Relaxed structures: MgSiP2

In MgSiP2, a fraction x of the Si atoms was replaced by Ge. Every composition used one cell of 8 atoms with 2 of these sites, and the atoms and the lattice relaxed.

Mg2SiGeP4 (I-4), relaxed in PBEsol (VASP):
{"group": "I-4", "cell": {"a": 5.751, "c": 10.308}, "sites": [["Ge", "2a", 0, 0, 0], ["Mg", "2b", 0, 0, 0.5], ["Mg", "2d", 0, 0.5, 0.75], ["P", "8g", 0.2136, 0.256, 0.1283], ["Si", "2c", 0, 0.5, 0.25]]}

Mg2SiGeP4 (I-4), relaxed in PBEsol+D3(BJ) (GPAW):
{"group": "I-4", "cell": {"a": 5.722, "c": 10.163}, "sites": [["Ge", "2a", 0, 0, 0], ["Mg", "2b", 0, 0, 0.5], ["Mg", "2d", 0, 0.5, 0.75], ["P", "8g", 0.2153, 0.2561, 0.1284], ["Si", "2c", 0, 0.5, 0.25]]}

MgGeP2 (I-42d), relaxed in PBEsol+D3(BJ) (GPAW):
{"group": "I-42d", "cell": {"a": 5.733, "c": 10.43}, "sites": [["Ge", "4a", 0, 0, 0], ["Mg", "4b", 0, 0, 0.5], ["P", "8d", 0.2218, 0.25, 0.125]]}
